Computed properties of LiScSSe (Cc)

LiScSSe was built from LiTlSSe (Cc) by replacing Tl by Sc.

How was it computed?
Structure relaxed by HSE06 in our DFT code. Also run on that structure: TASK (VASP). Relaxed separately: r2SCAN (our DFT code) and the machine-learned potential PET-OMat-S.

Computing times, on virtual CPUs of a shared AMD EPYC server
Method | k-points | One run
HSE06 (our DFT code) | 5×5×4 | 90 s on 2 CPUs
r2SCAN (our DFT code) | 5×5×4 | 59 s on 1 CPU
TASK (VASP) | 5×5×4 | not given
r2SCANh (our DFT code) | 3×3×2 | 81 s on 1 CPU
HSE06+BSE (VASP) | 5×5×5 | not given
PET-OMat-S | n/a | under 1 s on 1 CPU
One run is the wall time to compute the 8-atom cell from scratch, at fixed geometry with those k-points, plus any analysis of its bands, orbitals and charges, which differs between methods. Semilocal runs correct the energies, forces and stresses of r2SCANh (our DFT code) for a coarse k-mesh, and a single run's time leaves them out. The time of a method with +BSE in its name includes its semilocal bands and screening, but not the run whose gap it borrows.

The formation energy's elemental references include the S8 molecule. TASK is a meta-GGA for band gaps, whose exchange depends strongly on the kinetic energy density, with LDA correlation.

Where are the atoms?
The crystal is monoclinic (Cc). Its primitive cell in extended XYZ format, in Å:
8
Lattice="4.1304 -4.1308 -0.0272 4.1304 4.1308 -0.0272 -4.1102 0 5.8059" pbc="T T T"
Li 0.028 -3.011 5.778
Li 2.083 3.011 2.875
S 4.191 -1 1.418
S 2.136 1 4.321
Se -1.956 1.039 4.347
Se 0.099 -1.039 1.444
Sc 2.226 -0.973 2.876
Sc 4.281 0.973 -0.026

Li has 2 S at 2.48 and 2 Se at 2.60 Å; Sc has 2 S at 2.45 and 2 Se at 2.56 to 2.57 Å.

What does the calculation predict?
Property | Method and value
Band gap (eV) | HSE06 gives 3.30, r2SCAN gives 2.68, TASK gives 3.36
Formation energy (eV/atom) | HSE06 gives −1.702, r2SCAN gives −1.747, PET-OMat-S gives −1.519
Volume per atom (Å³) | HSE06 gives 24.65, r2SCAN gives 24.65, PET-OMat-S gives 24.97
Bulk modulus (GPa) | PET-OMat-S gives 33
Harmonic-mean electron mass (m_e) | r2SCAN gives 1.108, TASK gives 1.223
Shear modulus (GPa) | PET-OMat-S gives 10
Debye temperature from elasticity (K) | PET-OMat-S gives 215

In HSE06 the gap is indirect. Excitons were added by the Bethe-Salpeter equation (HSE06+BSE, in VASP), on r2SCAN bands moved rigidly to the gap of HSE06. In tests, such excitons' binding energies lay 10 to 90% above those of published calculations. The ions are held still. In a polar crystal their screening weakens the real binding, at times severalfold if it is well under 1 eV. The equation's k-mesh and limited bands can put its refractive index 5% off, or 10% near the absorption edge. HSE06's gap is often 1 to 3 eV too narrow in a wide-gap crystal, and about 1 eV in a thin film, which puts the excitons too low by as much, and an index up to 15% too high. In HSE06+BSE, the lowest direct exciton's binding energy is 0.75 eV, the lowest bright exciton's energy is 2.88 eV and the mean refractive index at 589 nm is 2.50. The binding energy counts from the smallest direct gap, and that exciton is bright.

What is known of its stability?
At 0 K, HSE06 finds no imaginary vibration at the zone centre.